Relaxed structures from a DFT study of Pb on Zn's site in ZnInGaO4 (R3m)

They can include metastable forms and reference structures, such as a clean host or a free molecule. Learned potentials proposed many of the starting structures, and made any amorphous part.

A periodic cell (Ga9In9O36PbZn8, charge +2), relaxed in r2SCAN:
63
Lattice="-4.966 -8.6013 0 4.966 -8.6013 0 -1.6553 -4.7785 8.5883" pbc="T T T"
Zn -0.014 -11.463 0.008
Pb -4.963 -8.602 0.008
O -0.002 -15.2 0.542
O 3.231 -9.601 0.542
O 1.657 -6.694 0.544
O -1.651 -12.415 0.574
O 1.643 -12.417 0.563
O -3.235 -9.605 0.551
O -0.006 -9.568 0.574
O -1.663 -6.693 0.556
O 0 -3.819 0.556
O 0.003 -17.204 2.365
O -1.652 -14.332 2.481
O 1.646 -14.338 2.514
Ga -1.652 -12.419 2.548
Ga 1.648 -12.418 2.529
O -3.309 -11.459 2.508
O 0 -11.468 2.521
O 3.31 -11.456 2.51
Ga -0.003 -9.562 2.548
O -1.662 -8.607 2.505
O 1.655 -8.607 2.483
Ga -1.654 -6.693 2.524
Ga 1.662 -6.694 2.516
O 0.005 -5.737 2.515
Ga 0.004 -3.822 2.523
Ga -0.012 -15.246 2.591
Ga -3.271 -9.579 2.62
Ga 3.267 -9.568 2.594
O -1.625 -18.109 4.485
O -3.277 -15.311 4.457
O -0.027 -15.343 4.482
O -4.971 -12.419 4.467
O -1.662 -12.434 4.489
O 1.666 -12.428 4.472
O -3.345 -9.536 4.513
O 0.004 -9.547 4.489
O -1.661 -6.69 4.468
In 0.039 -5.756 5.439
In 1.622 -14.356 5.462
In -0.005 -11.466 5.539
In 3.313 -11.428 5.466
In -0.004 -17.199 5.641
In -1.667 -14.336 5.562
In -3.314 -11.476 5.557
In -1.651 -8.594 5.56
In 1.65 -8.59 5.563
O -1.653 -4.779 6.547
O -1.669 -16.238 6.636
O -3.344 -13.388 6.606
O 0.017 -13.389 6.594
O -4.986 -10.538 6.619
O -1.663 -10.508 6.613
O 1.671 -10.522 6.596
O -3.298 -7.612 6.621
O -0.009 -7.611 6.606
Zn -0.095 -13.357 8.546
Zn 1.581 -10.442 8.547
Zn -3.227 -13.357 8.554
Zn -4.904 -10.456 8.566
Zn -1.656 -10.516 8.576
Zn -3.327 -7.729 8.568
Zn 0.021 -7.729 8.554

A periodic cell (Ga9In9O36PbZn8), relaxed in r2SCAN:
63
Lattice="-4.966 -8.6013 0 4.966 -8.6013 0 -1.6553 -4.7785 8.5883" pbc="T T T"
Zn 0.007 -11.465 0.045
Zn 0.014 -5.734 0.026
O 1.686 -6.701 0.543
O -1.661 -12.42 0.563
O 1.701 -12.438 0.566
O -3.147 -9.641 0.615
O 0.008 -9.539 0.562
O -1.666 -6.685 0.559
O 0 -3.804 0.557
O 0.028 -14.973 0.675
O 3.066 -9.718 0.673
O 0.003 -17.186 2.442
O 0.001 -11.456 2.431
Ga -1.645 -12.412 2.541
Ga 1.662 -12.412 2.507
O -3.287 -11.465 2.525
Ga 0.009 -9.551 2.54
O -1.634 -8.607 2.521
Ga -1.628 -6.707 2.515
Ga 1.673 -6.689 2.532
O 0.026 -5.737 2.468
Ga 0.037 -3.82 2.514
Ga -0.001 -15.235 2.572
O -1.678 -14.312 2.56
O 3.342 -11.488 2.648
Ga -3.279 -9.562 2.566
Ga 3.28 -9.562 2.572
O 1.639 -8.576 2.571
O 1.701 -14.33 2.656
O -4.861 -12.426 4.436
O 1.57 -12.358 4.429
O -1.59 -6.768 4.434
O -1.627 -18.093 4.484
O -3.275 -15.299 4.49
O -0.036 -15.329 4.483
O -1.623 -12.408 4.496
O 0.01 -9.579 4.495
O -3.317 -9.54 4.492
In 1.658 -14.342 5.343
In 3.327 -11.448 5.353
In -3.288 -11.466 5.542
In -1.635 -8.605 5.546
In 0.046 -5.751 5.455
In 0.007 -17.195 5.612
In -1.65 -14.33 5.571
In 0.008 -11.462 5.594
In 1.663 -8.594 5.567
O -1.653 -4.771 6.218
O -3.309 -13.373 6.61
O 0.041 -13.401 6.588
O -4.975 -10.534 6.578
O -1.658 -10.501 6.642
O 1.702 -10.52 6.591
O -3.287 -7.608 6.578
O 0.007 -7.633 6.61
O -1.648 -16.24 6.656
Zn -0.045 -13.378 8.545
Pb 3.253 -13.331 8.47
Zn -4.919 -10.476 8.525
Zn 1.635 -10.455 8.549
Zn -3.304 -7.685 8.527
Zn -4.938 -16.274 8.568
Zn -3.261 -13.376 8.57

A periodic cell (Ga9In9O36PbZn8, charge +1, atomic moments summing to 0.9 μB), relaxed in r2SCAN:
63
Lattice="-4.966 -8.6013 0 4.966 -8.6013 0 -1.6553 -4.7785 8.5883" pbc="T T T"
Zn -0.014 -11.464 0.014
O 1.658 -6.695 0.541
O -0.005 -3.819 0.549
O 0 -15.115 0.596
O -1.659 -12.425 0.561
O 1.653 -12.427 0.556
O -3.169 -9.641 0.592
O -0.003 -9.558 0.56
O 3.151 -9.648 0.597
O -1.664 -6.69 0.55
O -0.001 -17.204 2.405
O -1.669 -14.329 2.513
Ga -1.657 -12.422 2.535
Ga 1.645 -12.418 2.512
O -3.306 -11.47 2.517
O -0.009 -11.464 2.481
O 3.312 -11.471 2.546
Ga -0.004 -9.558 2.535
O -1.652 -8.605 2.514
O 1.641 -8.594 2.517
Ga -1.654 -6.699 2.513
Ga 1.658 -6.692 2.517
O 0.004 -5.737 2.509
Ga 0.008 -3.82 2.512
Ga -0.015 -15.254 2.574
O 1.657 -14.337 2.552
Ga -3.28 -9.576 2.589
Ga 3.269 -9.565 2.574
O -4.938 -12.412 4.446
O 1.616 -12.401 4.445
O -1.652 -6.723 4.446
O -1.638 -18.108 4.478
O -3.284 -15.307 4.466
O -0.036 -15.334 4.479
O -1.653 -12.426 4.484
O 0 -9.56 4.484
O -3.338 -9.54 4.499
In 1.626 -14.35 5.417
In 3.308 -11.436 5.419
In 0.028 -5.751 5.426
In -3.314 -11.472 5.543
In -0.008 -11.464 5.549
In -1.653 -8.597 5.548
In -0.009 -17.199 5.619
In -1.667 -14.335 5.561
In 1.647 -8.593 5.559
O -1.662 -4.774 6.368
O -1.669 -16.24 6.637
O -3.338 -13.382 6.595
O 0.017 -13.391 6.586
O -4.99 -10.534 6.599
O -1.669 -10.506 6.614
O 1.673 -10.523 6.588
O -3.306 -7.614 6.599
O -0.01 -7.619 6.596
Zn -3.248 -13.367 8.549
Zn -0.074 -13.366 8.541
Zn -4.923 -10.471 8.549
Zn 1.605 -10.461 8.545
Zn 0.019 -7.709 8.549
Pb -1.661 -4.784 8.518
Zn -1.656 -10.516 8.577
Zn -3.328 -7.708 8.552

A periodic cell (Ga25In25O100PbZn24, charge +2), relaxed in r2SCAN:
175
Lattice="-8.2766 -4.7785 8.5883 0 9.557 8.5883 -8.2766 4.7785 -8.5883" pbc="T T T"
Pb -8.275 4.78 -8.578
O -8.276 4.78 -6.214
Ga -9.974 3.799 -5.985
Ga -6.578 3.799 -5.983
Ga -8.276 6.741 -5.985
O -9.903 3.84 -4.088
O -6.651 3.841 -4.087
O -8.277 6.658 -4.089
In -13.237 1.917 -3.055
In -3.316 1.916 -3.055
In -8.277 10.507 -3.054
In -9.93 1.905 -3.016
In -6.625 1.906 -3.016
In -11.592 4.785 -3.017
In -4.962 4.786 -3.016
In -9.939 7.649 -3.017
In -6.614 7.649 -3.017
In -8.277 4.78 -2.942
O -11.589 2.868 -1.977
O -8.277 2.856 -1.955
O -4.964 2.867 -1.976
O -9.943 5.742 -1.956
O -6.611 5.742 -1.955
O -8.277 8.605 -1.977
Zn -11.576 2.875 -0.005
Zn -8.277 2.864 0.018
Zn -4.977 2.874 -0.004
Zn -9.936 5.738 0.017
Zn -6.617 5.738 0.017
Zn -8.277 8.589 -0.005
O -13.258 1.903 0.544
O -3.295 1.904 0.545
O -8.276 10.531 0.544
O -9.938 1.907 0.555
O -6.616 1.907 0.555
O -11.595 4.778 0.554
O -8.277 4.78 0.554
O -4.958 4.778 0.555
O -9.934 7.655 0.554
O -6.619 7.655 0.555
Ga -11.577 -0.96 2.527
Ga -4.975 -0.96 2.528
Ga -8.276 -0.946 2.506
O -13.246 -0.007 2.488
O -9.934 0.001 2.502
O -6.618 0.001 2.501
O -3.307 -0.007 2.489
Ga -13.243 1.911 2.528
Ga -9.933 1.912 2.525
Ga -6.619 1.912 2.525
Ga -3.309 1.912 2.529
O -14.905 2.869 2.488
O -11.596 2.862 2.495
O -8.276 2.866 2.5
O -4.956 2.862 2.496
O -1.647 2.869 2.489
Ga -14.896 4.791 2.527
Ga -11.587 4.777 2.525
Ga -8.276 4.779 2.526
Ga -4.965 4.778 2.525
Ga -1.655 4.791 2.528
O -13.242 5.732 2.5
O -9.933 5.736 2.499
O -6.619 5.736 2.5
O -3.309 5.732 2.501
Ga -13.233 7.642 2.505
Ga -9.93 7.648 2.525
Ga -6.622 7.648 2.525
Ga -3.318 7.642 2.506
O -11.584 8.604 2.501
O -8.276 8.613 2.496
O -4.968 8.604 2.502
Ga -11.596 10.507 2.527
Ga -8.275 10.514 2.528
Ga -4.956 10.507 2.528
O -9.936 11.476 2.487
O -6.615 11.476 2.489
O -11.597 -0.949 4.476
O -8.277 -0.911 4.455
O -4.958 -0.949 4.476
O -13.257 1.905 4.472
O -9.938 1.919 4.471
O -6.616 1.918 4.47
O -3.298 1.905 4.473
O -14.898 4.77 4.475
O -11.586 4.773 4.47
O -8.278 4.78 4.471
O -4.969 4.773 4.47
O -1.656 4.77 4.476
O -13.205 7.625 4.454
O -9.925 7.649 4.47
O -6.63 7.649 4.471
O -3.348 7.625 4.455
O -11.578 10.519 4.475
O -8.277 10.53 4.472
O -4.976 10.519 4.476
In -8.278 -2.813 5.437
In -14.853 8.577 5.435
In -1.702 8.577 5.437
In -9.936 0.018 5.538
In -6.618 0.018 5.539
In -11.587 2.87 5.543
In -8.276 2.871 5.538
In -4.969 2.87 5.543
In -13.231 5.724 5.538
In -9.931 5.735 5.538
In -6.624 5.734 5.539
In -3.324 5.725 5.539
In -11.571 8.598 5.539
In -8.278 8.601 5.543
In -4.982 8.598 5.538
O -9.917 -1.923 6.586
O -6.637 -1.923 6.586
O -11.584 0.96 6.612
O -8.278 0.957 6.603
O -4.97 0.96 6.612
O -13.24 3.827 6.612
O -9.932 3.825 6.601
O -6.623 3.825 6.602
O -3.315 3.826 6.611
O -14.902 6.712 6.585
O -11.589 6.692 6.603
O -8.277 6.691 6.601
O -4.966 6.692 6.603
O -1.652 6.712 6.586
O -13.263 9.552 6.585
O -9.933 9.554 6.612
O -6.622 9.553 6.611
O -3.292 9.552 6.586
Zn -10.013 -1.82 8.534
Zn -6.542 -1.821 8.535
Zn -14.86 6.579 8.533
Zn -1.692 6.578 8.536
Zn -13.126 9.582 8.533
Zn -3.428 9.582 8.534
Zn -11.596 0.972 8.578
Zn -8.277 0.981 8.566
Zn -4.957 0.971 8.578
Zn -13.236 3.81 8.578
Zn -9.93 3.825 8.562
Zn -6.624 3.825 8.562
Zn -3.318 3.81 8.577
Zn -11.566 6.679 8.565
Zn -8.277 6.688 8.562
Zn -4.986 6.679 8.566
Zn -9.915 9.559 8.578
Zn -6.638 9.559 8.578
O -8.276 -2.762 9.121
O -9.929 0.028 9.143
O -6.624 0.028 9.143
O -11.579 2.874 9.138
O -8.277 2.881 9.141
O -4.974 2.874 9.137
O -13.219 5.725 9.143
O -9.922 5.729 9.14
O -6.631 5.729 9.141
O -3.335 5.725 9.143
O -14.808 8.55 9.12
O -11.566 8.587 9.143
O -8.277 8.592 9.138
O -4.987 8.587 9.144
O -1.744 8.551 9.121
O -8.276 0.961 11.1
Ga -8.276 2.871 11.094
O -9.936 3.821 11.114
O -6.615 3.82 11.115
Ga -9.929 5.734 11.094
Ga -6.623 5.734 11.093
O -11.583 6.689 11.1
O -8.276 6.696 11.114
O -4.968 6.689 11.1
O -8.278 2.87 13.053
O -9.931 5.735 13.053
O -6.623 5.736 13.053
O -8.278 4.78 15.112

A periodic cell (Ga25In25O100PbZn24), relaxed in r2SCAN:
175
Lattice="-8.2766 -4.7785 8.5883 0 9.557 8.5883 -8.2766 4.7785 -8.5883" pbc="T T T"
O -8.283 4.782 -6.139
Ga -9.976 3.797 -6.022
Ga -6.585 3.803 -6.03
Ga -8.276 6.74 -6.022
O -9.922 3.825 -4.101
O -6.633 3.832 -4.109
O -8.272 6.681 -4.101
In -9.933 1.899 -3.055
In -11.594 4.78 -3.052
In -9.935 7.652 -3.052
In -6.61 7.655 -3.054
In -13.24 1.911 -3.037
In -6.619 1.907 -3.049
In -3.308 1.912 -3.046
In -8.276 4.78 -3.006
In -4.959 4.781 -3.049
In -8.273 10.513 -3.037
O -11.584 2.865 -1.986
O -8.279 2.859 -1.984
O -4.962 2.866 -1.984
O -9.938 5.739 -1.982
O -6.613 5.743 -1.984
O -8.272 8.602 -1.986
Zn -9.922 0.011 -0.022
Zn -6.635 0.015 -0.02
Zn -11.582 2.866 -0.017
Zn -8.277 2.87 -0.016
Zn -4.969 2.87 -0.012
Zn -13.213 5.735 -0.02
Zn -9.926 5.732 -0.015
Zn -6.623 5.735 -0.016
Zn -3.329 5.74 -0.02
Zn -11.572 8.577 -0.021
Zn -8.272 8.598 -0.016
O -13.247 1.908 0.542
O -9.928 1.916 0.549
O -6.623 1.919 0.55
O -3.301 1.907 0.546
O -6.622 7.642 0.549
O -8.276 10.52 0.543
O -11.572 4.773 0.551
O -8.274 4.779 0.552
O -4.972 4.779 0.55
O -9.919 7.637 0.552
Ga -11.583 -0.947 2.518
Ga -8.276 -0.946 2.49
Ga -4.968 -0.946 2.52
O -9.929 0.006 2.492
O -6.623 0.008 2.495
Ga -13.23 1.916 2.531
Ga -9.928 1.912 2.523
Ga -6.623 1.914 2.525
Ga -3.322 1.918 2.535
O -11.579 2.868 2.5
O -8.276 2.868 2.506
O -4.971 2.871 2.498
Ga -14.883 4.776 2.52
Ga -11.58 4.777 2.525
Ga -8.273 4.777 2.526
Ga -4.968 4.78 2.525
Ga -1.664 4.776 2.52
O -13.228 5.731 2.495
O -9.926 5.732 2.512
O -6.621 5.734 2.506
O -3.317 5.734 2.495
Ga -13.227 7.638 2.49
Ga -9.926 7.642 2.525
Ga -6.619 7.643 2.523
Ga -3.317 7.642 2.49
O -11.576 8.592 2.495
O -8.272 8.595 2.5
O -4.969 8.598 2.493
Ga -11.577 10.502 2.521
Ga -8.274 10.501 2.531
Ga -4.97 10.506 2.518
O -13.219 0.022 2.553
O -3.336 0.027 2.569
O -14.859 2.876 2.56
O -1.69 2.876 2.569
O -9.92 11.431 2.562
O -6.628 11.438 2.553
O -8.276 -0.918 4.44
O -13.204 7.625 4.44
O -3.341 7.629 4.441
O -11.578 -0.959 4.471
O -4.978 -0.964 4.473
O -13.224 1.917 4.493
O -9.928 1.909 4.473
O -6.621 1.912 4.474
O -3.326 1.922 4.499
O -14.894 4.796 4.474
O -11.584 4.778 4.476
O -8.272 4.778 4.476
O -4.965 4.78 4.474
O -1.653 4.795 4.473
O -9.929 7.645 4.476
O -6.616 7.646 4.473
O -11.599 10.502 4.475
O -8.271 10.495 4.493
O -4.957 10.509 4.471
In -8.273 -2.841 5.367
In -14.87 8.587 5.365
In -1.674 8.588 5.369
In -9.93 0 5.547
In -6.619 0.001 5.546
In -11.578 2.868 5.55
In -8.275 2.862 5.543
In -9.93 5.735 5.541
In -6.615 5.737 5.543
In -3.31 5.734 5.546
In -8.272 8.595 5.55
In -4.964 8.602 5.547
In -4.971 2.872 5.553
In -13.238 5.735 5.55
In -11.584 8.599 5.55
O -9.903 -1.932 6.575
O -6.648 -1.931 6.576
O -8.274 0.948 6.607
O -11.582 0.951 6.603
O -4.966 0.953 6.605
O -13.237 3.829 6.604
O -9.925 3.825 6.6
O -6.626 3.827 6.601
O -3.307 3.827 6.604
O -14.899 6.727 6.575
O -11.588 6.692 6.61
O -8.273 6.685 6.6
O -4.957 6.694 6.607
O -1.651 6.726 6.576
O -13.273 9.542 6.575
O -3.277 9.545 6.575
O -9.933 9.552 6.604
O -6.614 9.557 6.603
Zn -9.971 -1.854 8.537
Zn -6.578 -1.852 8.538
Zn -14.873 6.635 8.54
Zn -1.685 6.623 8.538
Zn -13.18 9.565 8.539
Zn -3.381 9.563 8.538
Zn -8.272 0.925 8.58
Zn -13.246 3.811 8.566
Zn -9.93 3.82 8.558
Zn -6.617 3.822 8.562
Zn -11.604 6.701 8.582
Zn -8.272 6.691 8.558
Zn -4.936 6.702 8.58
O -9.96 0.024 9.133
O -6.586 0.026 9.131
O -11.584 2.871 9.122
O -8.274 2.864 9.117
O -4.962 2.867 9.121
O -13.24 5.704 9.13
O -9.928 5.733 9.115
O -6.617 5.736 9.117
O -3.316 5.692 9.131
O -11.558 8.616 9.13
O -8.277 8.598 9.122
O -5.001 8.615 9.133
O -8.274 -2.576 9.237
O -14.683 8.479 9.22
O -1.909 8.453 9.238
O -8.272 0.914 11.031
O -11.615 6.707 11.024
O -4.927 6.708 11.031
Ga -8.272 2.837 11.056
O -9.934 3.818 11.089
O -6.609 3.817 11.086
Ga -9.951 5.747 11.055
Ga -6.592 5.747 11.057
O -8.272 6.697 11.089
O -8.277 2.783 12.97
O -9.997 5.773 12.971
O -6.546 5.779 12.969
O -8.268 4.776 14.798
Pb -8.301 4.791 17.067

A periodic cell (Ga25In25O100PbZn24, charge +1, atomic moments summing to 0.8 μB), relaxed in r2SCAN:
175
Lattice="-8.2766 -4.7785 8.5883 0 9.557 8.5883 -8.2766 4.7785 -8.5883" pbc="T T T"
O -8.276 4.779 -6.167
Ga -9.972 3.799 -6.007
Ga -6.581 3.8 -6.008
Ga -8.275 6.738 -6.007
O -9.915 3.835 -4.1
O -6.641 3.835 -4.101
O -8.278 6.671 -4.1
In -13.244 1.913 -3.058
In -3.312 1.914 -3.059
In -8.278 10.516 -3.058
In -9.933 1.907 -3.036
In -6.622 1.907 -3.035
In -11.593 4.783 -3.035
In -8.278 4.781 -2.981
In -4.962 4.784 -3.035
In -9.938 7.651 -3.035
In -6.617 7.651 -3.036
O -11.594 2.866 -1.986
O -8.278 2.86 -1.972
O -4.962 2.866 -1.985
O -9.941 5.741 -1.972
O -6.615 5.741 -1.972
O -8.277 8.61 -1.986
Zn -11.583 2.871 -0.016
Zn -8.277 2.867 -0.004
Zn -4.971 2.872 -0.015
Zn -9.934 5.736 -0.004
Zn -6.621 5.737 -0.004
Zn -8.277 8.597 -0.016
O -13.253 1.907 0.545
O -9.936 1.912 0.547
O -6.619 1.912 0.547
O -3.301 1.907 0.545
O -11.59 4.777 0.547
O -8.277 4.78 0.547
O -4.964 4.778 0.547
O -9.931 7.65 0.547
O -6.623 7.651 0.547
O -8.277 10.526 0.545
Ga -11.58 -0.954 2.518
Ga -4.973 -0.954 2.519
Ga -8.276 -0.943 2.487
O -13.234 0.005 2.512
O -9.932 0.005 2.492
O -6.62 0.005 2.491
O -3.319 0.005 2.516
Ga -13.24 1.914 2.529
Ga -9.932 1.914 2.518
Ga -6.62 1.914 2.518
Ga -3.312 1.913 2.53
O -14.888 2.874 2.516
O -11.59 2.866 2.495
O -8.276 2.867 2.497
O -4.961 2.865 2.494
O -1.663 2.874 2.514
Ga -14.893 4.785 2.519
Ga -11.586 4.778 2.518
Ga -8.277 4.779 2.518
Ga -4.967 4.778 2.518
Ga -1.66 4.786 2.519
O -13.239 5.733 2.491
O -9.932 5.735 2.498
O -6.62 5.735 2.497
O -3.313 5.732 2.491
Ga -13.233 7.641 2.487
Ga -9.93 7.646 2.518
Ga -6.623 7.646 2.518
Ga -3.32 7.641 2.487
O -11.583 8.6 2.492
O -8.276 8.606 2.495
O -4.969 8.601 2.492
Ga -11.59 10.506 2.519
Ga -8.276 10.51 2.529
Ga -4.963 10.507 2.519
O -9.932 11.457 2.515
O -6.621 11.459 2.512
O -8.278 -0.92 4.437
O -13.215 7.631 4.437
O -3.341 7.63 4.437
O -11.589 -0.953 4.469
O -4.968 -0.954 4.47
O -13.246 1.911 4.477
O -9.935 1.914 4.465
O -6.62 1.915 4.466
O -3.309 1.912 4.478
O -14.899 4.781 4.47
O -11.589 4.778 4.465
O -8.278 4.78 4.463
O -4.967 4.778 4.466
O -1.656 4.781 4.47
O -9.931 7.65 4.465
O -6.624 7.649 4.465
O -11.589 10.514 4.47
O -8.277 10.518 4.477
O -4.967 10.515 4.469
In -8.278 -2.827 5.405
In -14.866 8.584 5.406
In -1.689 8.584 5.405
In -9.935 0.008 5.534
In -6.621 0.008 5.535
In -11.586 2.87 5.538
In -8.278 2.87 5.534
In -4.969 2.87 5.539
In -13.24 5.733 5.534
In -9.932 5.735 5.534
In -6.624 5.736 5.534
In -3.316 5.732 5.535
In -11.584 8.602 5.534
In -8.277 8.601 5.538
In -4.973 8.601 5.534
O -9.912 -1.927 6.577
O -6.644 -1.926 6.576
O -11.584 0.956 6.6
O -8.278 0.951 6.593
O -4.972 0.955 6.6
O -13.243 3.83 6.599
O -9.933 3.825 6.592
O -6.622 3.825 6.592
O -3.312 3.83 6.6
O -14.904 6.72 6.577
O -11.594 6.695 6.593
O -8.278 6.692 6.592
O -4.961 6.695 6.593
O -1.653 6.719 6.576
O -13.27 9.549 6.577
O -9.937 9.556 6.599
O -6.618 9.556 6.6
O -3.286 9.55 6.577
Zn -9.992 -1.837 8.535
Zn -6.563 -1.838 8.535
Zn -14.864 6.605 8.534
Zn -1.689 6.604 8.535
Zn -13.151 9.572 8.534
Zn -3.405 9.573 8.534
Zn -11.598 0.964 8.565
Zn -8.277 0.959 8.558
Zn -4.957 0.964 8.565
Zn -13.242 3.812 8.564
Zn -9.932 3.824 8.554
Zn -6.622 3.824 8.554
Zn -3.312 3.812 8.565
Zn -11.586 6.69 8.558
Zn -8.277 6.691 8.554
Zn -4.968 6.69 8.558
Zn -9.921 9.563 8.564
Zn -6.633 9.563 8.565
O -9.94 0.028 9.135
O -6.614 0.028 9.134
O -11.585 2.87 9.119
O -8.277 2.871 9.116
O -4.969 2.87 9.119
O -13.225 5.716 9.134
O -9.93 5.734 9.116
O -6.623 5.734 9.116
O -3.33 5.715 9.134
O -11.562 8.597 9.134
O -8.277 8.599 9.119
O -4.993 8.597 9.135
O -8.277 -2.675 9.178
O -14.736 8.509 9.173
O -1.822 8.507 9.178
O -8.276 0.945 11.07
Ga -8.276 2.857 11.068
O -9.936 3.821 11.085
O -6.616 3.821 11.083
Ga -9.941 5.741 11.068
Ga -6.611 5.741 11.068
O -11.597 6.696 11.069
O -8.276 6.697 11.084
O -4.955 6.697 11.07
O -8.277 2.84 13.008
O -9.959 5.751 13.008
O -6.597 5.751 13.008
O -8.278 4.781 14.954
Pb -8.28 4.781 17.116

A periodic cell (Ga9In9O36PbZn8, charge +2), relaxed in HSE06:
63
Lattice="-4.966 -8.6013 0 4.966 -8.6013 0 -1.6553 -4.7785 8.5883" pbc="T T T"
Zn -0.013 -11.462 0
Pb -4.962 -8.604 0.022
O 0 -15.213 0.54
O -3.242 -9.599 0.549
O 3.242 -9.596 0.54
O 1.658 -6.693 0.547
O -1.653 -12.417 0.572
O 1.644 -12.419 0.569
O -0.006 -9.564 0.572
O -1.662 -6.693 0.564
O -0.001 -3.818 0.563
O 0.003 -17.204 2.374
O -1.644 -14.336 2.485
O 1.642 -14.34 2.517
Ga -1.652 -12.421 2.544
Ga 1.647 -12.419 2.533
O -3.309 -11.456 2.512
O 0 -11.469 2.524
O 3.308 -11.453 2.513
Ga -0.001 -9.562 2.544
O -1.665 -8.609 2.51
O 1.662 -8.61 2.487
Ga -1.654 -6.693 2.528
Ga 1.663 -6.694 2.515
O 0.006 -5.738 2.52
Ga 0.003 -3.822 2.528
Ga -0.008 -15.251 2.601
Ga -3.274 -9.578 2.628
Ga 3.272 -9.569 2.602
O -1.627 -18.115 4.489
O -3.279 -15.309 4.457
O -0.024 -15.338 4.488
O -4.976 -12.42 4.475
O -1.662 -12.433 4.485
O 1.669 -12.431 4.479
O -3.344 -9.538 4.516
O 0.003 -9.547 4.485
O -1.663 -6.684 4.476
In 0.038 -5.756 5.444
In 1.62 -14.355 5.472
In -0.006 -11.465 5.535
In 3.31 -11.428 5.474
In -0.006 -17.198 5.635
In -1.666 -14.335 5.559
In -3.312 -11.474 5.557
In -1.651 -8.597 5.558
In 1.65 -8.591 5.559
O -1.67 -16.238 6.62
O -3.339 -13.386 6.593
O 0.012 -13.385 6.583
O -4.984 -10.534 6.608
O -1.662 -10.508 6.602
O 1.666 -10.519 6.584
O -3.3 -7.618 6.609
O -0.008 -7.616 6.592
O -1.654 -4.778 6.559
Zn -3.229 -13.353 8.547
Zn -0.094 -13.353 8.54
Zn 1.582 -10.445 8.541
Zn 0.017 -7.73 8.547
Zn -4.901 -10.456 8.561
Zn -1.658 -10.513 8.574
Zn -3.328 -7.732 8.562

A periodic cell (Ga9In9O36PbZn8, charge +1, net moment 1 μB), relaxed in HSE06:
63
Lattice="-4.966 -8.6013 0 4.966 -8.6013 0 -1.6553 -4.7785 8.5883" pbc="T T T"
Zn -0.014 -11.463 0.006
O 1.657 -6.694 0.543
O -0.001 -15.129 0.595
O -1.661 -12.425 0.563
O 1.653 -12.426 0.56
O -3.187 -9.631 0.593
O -0.004 -9.556 0.562
O 3.165 -9.641 0.596
O -1.665 -6.691 0.555
O -0.006 -3.817 0.554
O -0.001 -17.203 2.417
O -1.666 -14.331 2.518
Ga -1.658 -12.422 2.536
Ga 1.644 -12.419 2.514
O -3.306 -11.469 2.52
O -0.01 -11.464 2.485
Ga -0.004 -9.557 2.536
O -1.653 -8.607 2.518
O 1.644 -8.596 2.521
Ga -1.654 -6.699 2.515
Ga 1.658 -6.693 2.516
O 0.006 -5.738 2.511
Ga 0.008 -3.821 2.514
Ga -0.012 -15.255 2.575
O 1.657 -14.337 2.554
O 3.312 -11.471 2.551
Ga -3.28 -9.576 2.594
Ga 3.272 -9.567 2.576
O -4.941 -12.413 4.45
O 1.621 -12.405 4.447
O -1.653 -6.72 4.45
O -1.64 -18.114 4.479
O -3.286 -15.306 4.467
O -0.033 -15.329 4.479
O -1.654 -12.426 4.485
O 0 -9.56 4.485
O -3.335 -9.544 4.5
In 1.626 -14.35 5.422
In 3.307 -11.436 5.424
In 0.029 -5.752 5.43
In -3.312 -11.472 5.543
In -0.008 -11.465 5.545
In -1.653 -8.6 5.545
In -0.006 -17.2 5.609
In -1.666 -14.333 5.558
In 1.647 -8.595 5.557
O -1.661 -4.775 6.385
O -1.667 -16.241 6.619
O -3.336 -13.383 6.588
O 0.015 -13.389 6.577
O -4.987 -10.531 6.588
O -1.667 -10.507 6.603
O 1.67 -10.52 6.578
O -3.306 -7.618 6.588
O -0.01 -7.622 6.588
Zn -3.252 -13.367 8.549
Zn -0.074 -13.365 8.538
Pb 3.302 -13.38 8.535
Zn -4.923 -10.469 8.545
Zn 1.603 -10.46 8.54
Zn -3.329 -7.709 8.546
Zn 0.017 -7.706 8.549
Zn -1.659 -10.513 8.574

A periodic cell (Ga9In9O36PbZn8), relaxed in HSE06:
63
Lattice="-4.966 -8.6013 0 4.966 -8.6013 0 -1.6553 -4.7785 8.5883" pbc="T T T"
Zn 0.007 -11.462 0.036
Zn 0.017 -5.733 0.017
O 1.687 -6.699 0.548
O -1.658 -12.419 0.565
O 1.693 -12.434 0.57
O -3.159 -9.634 0.616
O 0.006 -9.54 0.564
O -1.66 -6.683 0.561
O 0.002 -3.805 0.56
O 0.03 -14.986 0.679
O 3.073 -9.714 0.677
O 0 -11.457 2.445
O -0.001 -17.189 2.451
Ga -1.647 -12.415 2.54
Ga 1.663 -12.416 2.507
O -3.285 -11.467 2.525
Ga 0.007 -9.552 2.539
O -1.633 -8.606 2.522
Ga -1.631 -6.706 2.515
Ga 1.671 -6.688 2.533
O 0.026 -5.736 2.485
Ga 0.036 -3.817 2.515
Ga 0.001 -15.237 2.57
O -1.678 -14.315 2.571
O 1.701 -14.331 2.649
O 3.34 -11.492 2.643
Ga -3.277 -9.564 2.563
Ga 3.276 -9.567 2.57
O 1.637 -8.574 2.575
O -4.863 -12.417 4.437
O 1.575 -12.363 4.429
O -1.599 -6.767 4.436
O -1.633 -18.103 4.484
O -3.272 -15.301 4.495
O -0.029 -15.32 4.484
O -1.625 -12.409 4.496
O 0.011 -9.573 4.496
O -3.314 -9.542 4.489
In 1.658 -14.341 5.355
In 3.327 -11.449 5.361
In 0.047 -5.749 5.446
In -3.287 -11.466 5.543
In -1.635 -8.605 5.545
In 0.011 -17.197 5.598
In -1.646 -14.326 5.573
In 0.009 -11.461 5.583
In 1.662 -8.597 5.57
O -1.648 -4.773 6.228
O -1.642 -16.242 6.637
O -3.309 -13.374 6.602
O 0.04 -13.394 6.583
O -4.972 -10.529 6.572
O -1.655 -10.5 6.627
O 1.699 -10.52 6.585
O -3.289 -7.613 6.571
O 0.008 -7.631 6.601
Zn -0.045 -13.38 8.546
Pb 3.252 -13.332 8.488
Zn -4.92 -10.473 8.528
Zn -3.311 -7.686 8.528
Zn -4.937 -16.27 8.567
Zn -3.265 -13.376 8.568
Zn 1.642 -10.456 8.55
